ZrIrCo4 (F-43m)

The starting structure is a calculated one from the Alexandria database (agm003204430).

Method
Structure relaxed by PBEsol in the program VASP. Also run on that structure: the hybrid HSE06 (our DFT code). Relaxed separately: the machine-learned potential PET-OMat-S.

Computing times, on virtual CPUs of a shared AMD EPYC server
Method | k-points | One run
PBEsol (VASP) | 9×9×9 | not given
OFR2 (VASP) | 9×9×9 | not given
r2SCAN (our DFT code) | 9×9×9 | 41 s on 1 CPU
HSE06 (our DFT code) | 7×7×7 | 50 s on 8 CPUs
HISS (our DFT code) | 7×7×7 | 49 s on 8 CPUs
PET-OMat-S | n/a | under 1 s on 1 CPU
PBEsol+DMFT (w2dynamics) | 12×12×12 | not given
One run is the wall time to compute the 6-atom cell from scratch, at fixed geometry with those k-points, plus any analysis of its bands, orbitals and charges, which differs between methods. DMFT's k-points and times are for primitive cells, which can have fewer atoms, and one run covers its bands and all the iterations of its loop.

The orbital moments come from the runs for the magnetic anisotropy, which add spin-orbit coupling to each method's collinear density on a finer k-mesh than the one listed (in the first method, 12×12×12), with the spins along a cube axis. The element is Co. Such a moment is a mean over its atoms, is positive along an atom's spin, and counts only what lies near the atom, in a way that differs between programs. In tests, PBEsol's were about right for Ni, but 25 to 40% below the measured ones for Fe and Co. HSE06 tends to make a metal's bands too wide and its moments too large, so a GGA is often nearer to measurement. The spins were started parallel, and another order may lie lower. The k-mesh alone can make changes of about 3% in the density of states, so its trend here is hardly resolved.

Properties
Formation energy (eV/atom): PBEsol gives −0.273, PET-OMat-S gives −0.271
Spin moment per atom (μB): PBEsol gives 1.00, HSE06 gives 1.37
Volume per atom (Å³): PBEsol gives 12.46, PET-OMat-S gives 13.00
Orbital moment of the most magnetic element (μB): PBEsol gives 0.057

It has no band gap in PBEsol, and the states at the Fermi level are mainly Co d. It has none in HSE06 or HISS either. Dynamical mean-field theory (PBEsol+DMFT in w2dynamics; U = 7.3 eV and J = 0.88 eV on Co d) describes the paramagnet at 600 K. Such results depend on U and J. The paramagnet is a Fermi liquid. It has a mass enhancement of 1.9 and no large unscreened d moment.

Stability
At 0 K, PBEsol finds no imaginary vibration at the zone centre.

Structure
data_ZrIrCo4
_symmetry_space_group_name_H-M 'F-43m'
_symmetry_Int_Tables_number 216
_cell_length_a 6.687
_cell_length_b 6.687
_cell_length_c 6.687
_cell_angle_alpha 90
_cell_angle_beta 90
_cell_angle_gamma 90
loop_
_atom_site_label
_atom_site_fract_x
_atom_site_fract_y
_atom_site_fract_z
Co1 0.1241 0.1241 0.6241
Zr1 0 0 0
Ir1 0.25 0.25 0.25